Relaxed structures: GeSi5

The amount of Ga in GeSi5 was varied, by putting it in place of one Si atom (site 1 of 10) in cells of 48, 24 and 12 atoms. In each cell the atoms and the lattice relaxed.

Ga substituting for Si (site 1 of 10) in GeSi5 (Pm), 2.5% Ga, relaxed in PBEsol (GPAW):
48
Lattice="7.7553 0 -6.7067 -7.7553 0 -6.7067 0 9.5134 6.7113" pbc="T T T"
Si 0 1.563 -11.173
Si -3.884 0.79 -8.939
Si 0 0.794 -8.938
Si 3.884 0.79 -8.939
Si -1.941 1.575 -7.824
Si 1.941 1.575 -7.824
Si -1.934 3.946 -7.83
Si 1.934 3.946 -7.83
Si 0 4.742 -6.727
Ge 0 7.13 -6.7
Si -5.819 0.792 -5.59
Si -1.931 0.777 -5.584
Si 1.931 0.777 -5.584
Si 5.819 0.792 -5.59
Si -1.924 7.945 -5.546
Si 1.924 7.945 -5.546
Si -3.872 1.542 -4.47
Si 3.872 1.542 -4.47
Si 0 1.563 -4.455
Ge -3.867 3.942 -4.469
Ge 3.867 3.942 -4.469
Ge 0 3.958 -4.469
Si -5.784 7.127 -3.365
Si 5.784 7.127 -3.365
Si -5.798 4.781 -3.331
Si -1.938 4.789 -3.321
Si 1.938 4.789 -3.321
Si 5.798 4.781 -3.331
Si -1.937 7.153 -3.33
Si 1.937 7.153 -3.33
Si -3.88 7.947 -2.269
Si 3.88 7.947 -2.269
Si 0 7.95 -2.252
Si 0 0.838 -2.222
Si -1.937 1.599 -1.12
Si 1.937 1.599 -1.12
Si -1.952 3.96 -1.112
Si 1.952 3.96 -1.112
Si -3.89 4.744 -0.024
Si 0 4.728 -0.027
Si 3.89 4.744 -0.024
Ge -3.901 7.143 -0.012
Ge 0 7.128 0.005
Ge 3.901 7.143 -0.012
Si -1.955 7.93 1.14
Si 1.955 7.93 1.14
Ge 0 3.968 2.25
Ga 0 7.963 4.432

Ga substituting for Si (site 1 of 10) in GeSi5 (Pm), 5% Ga, relaxed in PBEsol (GPAW):
24
Lattice="3.8804 -0.0071 -6.7075 3.8804 0.0071 6.7075 3.8804 -9.5391 -0.0147" pbc="T T T"
Si 7.761 -7.984 -4.478
Si 5.791 -2.404 -3.359
Si 5.802 -4.754 -3.343
Si 3.88 -1.576 -2.274
Si 7.761 -8.749 -2.242
Si 5.825 -7.938 -1.128
Si 9.697 -7.938 -1.128
Si 5.831 -5.57 -1.125
Si 3.88 -4.793 -0.038
Si 7.761 -4.769 -0.03
Ge 3.88 -2.386 -0.004
Ge 7.761 -2.387 -0.008
Si 5.82 -8.753 1.109
Si 9.702 -8.753 1.109
Si 1.927 -1.579 1.145
Si 5.834 -1.579 1.145
Si 7.761 -7.99 2.231
Ge 3.88 -5.565 2.237
Ge 7.761 -5.601 2.216
Si 5.85 -2.397 3.349
Si 5.839 -4.746 3.365
Ga 3.88 -1.535 4.416
Si 7.761 -8.683 4.477
Si 5.81 -5.563 5.582

Ga substituting for Si (site 1 of 10) in GeSi5 (Pm), 10% Ga, relaxed in PBEsol (GPAW):
12
Lattice="-3.8669 0 0 0 -0.0061 -6.7363 0 -9.6021 -0.0131" pbc="T T T"
Ge 0 -2.416 -6.729
Si -1.933 -8.82 -5.623
Si -1.933 -1.597 -5.587
Si 0 -8.052 -4.494
Ge 0 -5.65 -4.513
Si -1.933 -4.814 -3.362
Si -1.933 -2.472 -3.415
Ga 0 -1.537 -2.273
Si 0 -8.73 -2.242
Si -1.933 -7.967 -1.121
Si -1.933 -5.588 -1.122
Si 0 -4.805 -0.022
